Crystal record: La3Ag2NiGa2Sn (Cm)

This crystal was derived from La3Rh2NiSn3 (P-62m) by replacing Rh by Ag, then replacing 66.7% of the Sn by Ga in an ordered pattern, then rearranging the Sn and Ga atoms into a pattern of space group Cm.

We optimised the atoms and lattice with plane-wave r2SCAN, keeping the symmetry. We then ran the hybrid HSE06 on the result. For comparison we relaxed it with PBEsol.

Computing times, on virtual CPUs of a shared Intel Xeon server
Method | k-points | One run
r2SCAN | 5×5×5 | 3.7 min on 12 CPUs
PBEsol | 5×5×5 | 2.9 min on 8 CPUs
r2SCAN+rVV10 | 5×5×5 | 1.9 min on 8 CPUs
HSE06 | 5×5×5 | 6.9 min on 16 CPUs
One run is the wall time to compute the 18-atom cell from scratch, at fixed geometry with those k-points, plus any analysis of its bands, orbitals and charges, which differs between methods.

The properties listed below are for a state with no moment on Ni. HSE06 tends to make a metal's bands too wide and its moments too large, so a GGA is often nearer to measurement. The density of states is a broadened average over interpolated bands, and can be 20% or more from the value at the Fermi level itself. The k-mesh alone can make changes of about 3% in the density of states, so its trend here is hardly resolved.

data_La3Ag2NiGa2Sn
_symmetry_space_group_name_H-M 'Cm'
_symmetry_Int_Tables_number 8
_cell_length_a 15.1
_cell_length_b 8.416
_cell_length_c 7.593
_cell_angle_alpha 90
_cell_angle_beta 119.82
_cell_angle_gamma 90
loop_
_atom_site_label
_atom_site_fract_x
_atom_site_fract_y
_atom_site_fract_z
Ni1 0.2461 0.2497 0.0129
Ag1 0.5822 0 0.3435
Ag2 0.0842 0 0.3435
Ag3 0.4157 0 0.6742
Ag4 0.9188 0 0.6867
Sn1 0.2501 0 0.7876
Ga1 0.7485 0 0.7912
Ga2 0.3576 0 0.2348
Sn2 0.8644 0 0.2363
Ga3 0.6383 0 0.0059
Ga4 0.1405 0 0.0191
La1 0.2491 0.2522 0.4048
La2 0.0529 0.2554 0.6196
La3 0.4517 0.2482 0.0118

At 0 K, the machine-learned potential MACE-MPA-0 finds no imaginary vibration at the zone centre. In r2SCAN another ordering, of space group Amm2, lies 3 meV/atom lower.

Property | r2SCAN | HSE06 | PBEsol
Formation energy (eV/atom) | −0.521 | n/a | −0.513
Volume per atom (Å³) | 23.26 | n/a | 22.31
Density of states within 0.4 eV of E_F (states/eV per atom) | 0.62 | 0.52 | 0.68

It has no band gap in r2SCAN. It has none in HSE06 either.